Crystal record: MgFeSe2 (Cm)

This crystal was derived from MgMnSe2 (Cm; itself made from MgSe by substitution) by replacing Mn by Fe.

How was it computed?
PBE: plane-wave DFT (VASP), gave the structure
PET-OMat-S: machine-learned potential, relaxed for itself

Computing times, on virtual CPUs of a shared server
Method | k-points | One run
PBE (VASP) | 8×8×4 | 5.1 min on 16 CPUs
PET-OMat-S | n/a | under 1 s on 1 CPU
One run is the wall time to compute the 12-atom cell from scratch, at fixed geometry with those k-points, plus any analysis of its bands, orbitals and charges, which differs between methods.

The spins were started parallel, and another order may lie lower.

What does the calculation predict?
Method | Formation energy (eV/atom) | Spin moment per atom (μB) | Volume per atom (Å³) | Bulk modulus (GPa)
PBE | −0.581 | 1.00 | 25.04 | n/a
PET-OMat-S | −0.583 | n/a | 25.07 | 49

It has no band gap in PBE.

What is known of its stability?
At 0 K, PET-OMat-S finds no imaginary vibration in a supercell of 24 atoms.

Where are the atoms?
The crystal is monoclinic (Cm). Its primitive cell in extended XYZ format, in Å:
12
Lattice="1.1017 -4.0311 0 6.8124 4.0279 -0.0027 -2.44 -0.6669 9.4189" pbc="T T T"
Mg 3.286 -1.268 5.168
Mg 4.448 1.216 8.387
Mg 1.507 -1.754 8.928
Fe 5.091 1.391 2.624
Fe -0.645 -0.176 5.692
Fe 1.032 0.282 2.161
Se 2.918 0.798 3.667
Se 6.81 -0.305 3.256
Se 5.166 -0.754 6.88
Se 1.037 -1.883 6.356
Se 1.794 -1.676 0.838
Se 4.692 1.282 0.183

Mg has 4 Se at 2.57 to 2.62 Å; Fe has 4 Se at 2.47 to 2.50 Å.